Crystal record: MnFe2PtCo2 (Cmmm)

MnFe2PtCo2 was derived from MnFe2PtNi2 (P2/m; itself made from NiFe by substitution) by replacing Ni by Co.

Method
The geometry is from PBEsol (VASP, 500 eV cutoff) under symmetry constraints. Single-point runs followed with GAM (VASP). Values from the machine-learned potential PET-OMat-S follow a separate relaxation.

Computing times, on virtual CPUs of a shared Intel Xeon server
Method | k-points | One run
PBEsol (VASP) | 9×15×6 | not given
GAM (VASP) | 9×15×6 | not given
PET-OMat-S | n/a | under 1 s on 1 CPU
PBEsol+DMFT (w2dynamics) | 12×10×10 | 16 min on 8 CPUs
One run is the wall time to compute the 6-atom cell from scratch, at fixed geometry with those k-points, plus any analysis of its bands, orbitals and charges, which differs between methods. DMFT's k-points and times are for primitive cells, which can have fewer atoms, and one run covers its bands and all the iterations of its loop.

The cell's proportions changed by 44% as it relaxed. The formation energy's elemental references include antiferromagnetic fcc Mn. GAM is a nonseparable gradient functional of the Minnesota family, made for molecules, including those with transition metals. The density of states is a broadened average over interpolated bands, and can be 20% or more from the value at the Fermi level itself. The spins were started parallel, and another order may lie lower.

Properties
Property | PBEsol | PET-OMat-S | GAM
Formation energy (eV/atom) | −0.021 | −0.088 | n/a
Spin moment per atom (μB) | 2.17 | n/a | 2.32
Volume per atom (Å³) | 12.15 | 12.75 | n/a
Bulk modulus (GPa) | n/a | 179 | n/a
Density of states at E_F (states/eV per atom) | 0.88 | n/a | 0.54

It has no band gap in PBEsol, and the states at the Fermi level are mainly Fe d and Co d. Dynamical mean-field theory (PBEsol+DMFT in w2dynamics; U = 7.3 eV and J = 0.88 eV on Co d; U = 6.6 eV and J = 0.82 eV on Fe d; U = 6 eV and J = 0.76 eV on Mn d) describes the paramagnet at 600 K. Such results depend on U and J. The paramagnet is a bad metal, in which d electrons of Mn and Fe scatter too strongly to form quasiparticles, so it has no mass enhancement. It has unscreened d moments of up to 3.5 μB.

Stability
At 0 K, PET-OMat-S finds no imaginary vibration in a supercell of 24 atoms.

Structure
data_MnFe2PtCo2
_symmetry_space_group_name_H-M 'Cmmm'
_symmetry_Int_Tables_number 65
_cell_length_a 4.048
_cell_length_b 12.072
_cell_length_c 2.984
_cell_angle_alpha 90
_cell_angle_beta 90
_cell_angle_gamma 90
loop_
_atom_site_label
_atom_site_fract_x
_atom_site_fract_y
_atom_site_fract_z
Mn1 0 0 0
Fe1 0 0.3229 0
Co1 0 0.1671 0.5
Pt1 0 0.5 0.5